Relaxed structures: HfTi4S3Se7

The amount of P in HfTi4S3Se7 was varied, by putting it in place of one S atom (site 3 of 3) in cells of 45 and 30 atoms. In each cell the atoms and the lattice relaxed.

HfTi4S3Se7 (P3m1), relaxed in PBE+D3(BJ) (VASP):
{"group": "P3m1", "cell": {"a": 3.499, "c": 28.923}, "sites": [["Hf", "1a", 0, 0, 0.5038], ["S", "1b", "1/3", "2/3", 0.3495], ["S", "1b", "1/3", "2/3", 0.5548], ["S", "1c", "2/3", "1/3", 0.6499], ["Se", "1b", "1/3", "2/3", 0.1538], ["Se", "1b", "1/3", "2/3", 0.7506], ["Se", "1b", "1/3", "2/3", 0.9525], ["Se", "1c", "2/3", "1/3", 0.047], ["Se", "1c", "2/3", "1/3", 0.2487], ["Se", "1c", "2/3", "1/3", 0.4451], ["Se", "1c", "2/3", "1/3", 0.8456], ["Ti", "1a", 0, 0, 0.1005], ["Ti", "1a", 0, 0, 0.3037], ["Ti", "1a", 0, 0, 0.6955], ["Ti", "1a", 0, 0, 0.899]]}

P substituting for S (site 3 of 3) in HfTi4S3Se7 (P3m1), 11.1% P, relaxed in r2SCAN+D3(BJ) (VASP):
{"group": "P31m", "cell": {"a": 6.145, "c": 29.493}, "sites": [["Hf", "3c", 0, 0.6666, 0.5022], ["P", "1a", 0, 0, 0.3494], ["S", "1a", 0, 0, 0.5512], ["S", "2b", "1/3", "2/3", 0.348], ["S", "2b", "1/3", "2/3", 0.5512], ["S", "3c", 0, 0.3334, 0.6501], ["Se", "1a", 0, 0, 0.1538], ["Se", "1a", 0, 0, 0.7469], ["Se", "1a", 0, 0, 0.9508], ["Se", "2b", "1/3", "2/3", 0.1538], ["Se", "2b", "1/3", "2/3", 0.7469], ["Se", "2b", "1/3", "2/3", 0.9508], ["Se", "3c", 0, 0.3326, 0.2512], ["Se", "3c", 0, 0.3327, 0.4461], ["Se", "3c", 0, 0.3333, 0.848], ["Se", "3c", 0, 0.3334, 0.051], ["Ti", "3c", 0, 0.6667, 0.6941], ["Ti", "3c", 0, 0.6667, 0.8993], ["Ti", "3c", 0, 0.6667, 0.1024], ["Ti", "3c", 0, 0.6707, 0.3045]]}

P substituting for S (site 3 of 3) in HfTi4S3Se7 (P3m1), 11.1% P, relaxed in PBE+D3(BJ) (VASP):
{"group": "P31m", "cell": {"a": 6.061, "c": 28.813}, "sites": [["Hf", "3c", 0, 0.6665, 0.5022], ["P", "1a", 0, 0, 0.3518], ["S", "1a", 0, 0, 0.5534], ["S", "2b", "1/3", "2/3", 0.3498], ["S", "2b", "1/3", "2/3", 0.5534], ["S", "3c", 0, 0.3334, 0.6488], ["Se", "1a", 0, 0, 0.1555], ["Se", "1a", 0, 0, 0.7499], ["Se", "1a", 0, 0, 0.9531], ["Se", "2b", "1/3", "2/3", 0.1554], ["Se", "2b", "1/3", "2/3", 0.7499], ["Se", "2b", "1/3", "2/3", 0.9531], ["Se", "3c", 0, 0.332, 0.4431], ["Se", "3c", 0, 0.3332, 0.249], ["Se", "3c", 0, 0.3333, 0.8458], ["Se", "3c", 0, 0.3334, 0.0482], ["Ti", "3c", 0, 0.6667, 0.1019], ["Ti", "3c", 0, 0.6667, 0.8993], ["Ti", "3c", 0, 0.6667, 0.6946], ["Ti", "3c", 0, 0.6707, 0.3046]]}

P substituting for S (site 3 of 3) in HfTi4S3Se7 (P3m1), 16.7% P, relaxed in r2SCAN+D3(BJ) (VASP):
30
Lattice="3.5462 0 0 -1.7731 3.0711 0 0 0 59.2396" pbc="T T T"
Se 1.773 1.024 1.589
Ti 0 0 3.101
Se 0 2.047 4.623
Se 1.773 1.024 7.517
Ti 0 0 9.029
P 0 2.047 10.399
Se 1.773 1.024 13.138
Hf 0 0 14.802
S 0 2.047 16.245
S 1.773 1.024 19.175
Ti 0 0 20.475
Se 0 2.047 22.034
Se 1.773 1.024 25.037
Ti 0 0 26.554
Se 0 2.047 28.074
Se 1.773 1.024 31.062
Ti 0 0 32.582
Se 0 2.047 34.098
Se 1.773 1.024 37.086
Ti 0 0 38.644
S 0 2.047 39.945
Se 1.773 1.024 42.907
Hf 0 0 44.562
S 0 2.047 46.006
S 1.773 1.024 48.934
Ti 0 0 50.234
Se 0 2.047 51.792
Se 1.773 1.024 54.799
Ti 0 0 56.315
Se 0 2.047 57.837

P substituting for S (site 3 of 3) in HfTi4S3Se7 (P3m1), 16.7% P, relaxed in PBE+D3(BJ) (VASP):
30
Lattice="3.4932 0 0 -1.7466 3.0252 0 0 0 57.7191" pbc="T T T"
Se 1.747 1.008 1.464
Ti 0 0 3.004
Se 0 2.017 4.559
Se 1.747 1.008 7.261
Ti 0 0 8.813
P 0 2.017 10.229
Se 1.747 1.008 12.718
Hf 0 0 14.44
S 0 2.017 15.915
S 1.747 1.008 18.671
Ti 0 0 19.992
Se 0 2.017 21.59
Se 1.747 1.008 24.353
Ti 0 0 25.897
Se 0 2.017 27.45
Se 1.747 1.008 30.179
Ti 0 0 31.73
Se 0 2.017 33.275
Se 1.747 1.008 36.014
Ti 0 0 37.607
S 0 2.017 38.932
Se 1.747 1.008 41.692
Hf 0 0 43.394
S 0 2.017 44.872
S 1.747 1.008 47.622
Ti 0 0 48.946
Se 0 2.017 50.542
Se 1.747 1.008 53.327
Ti 0 0 54.871
Se 0 2.017 56.426
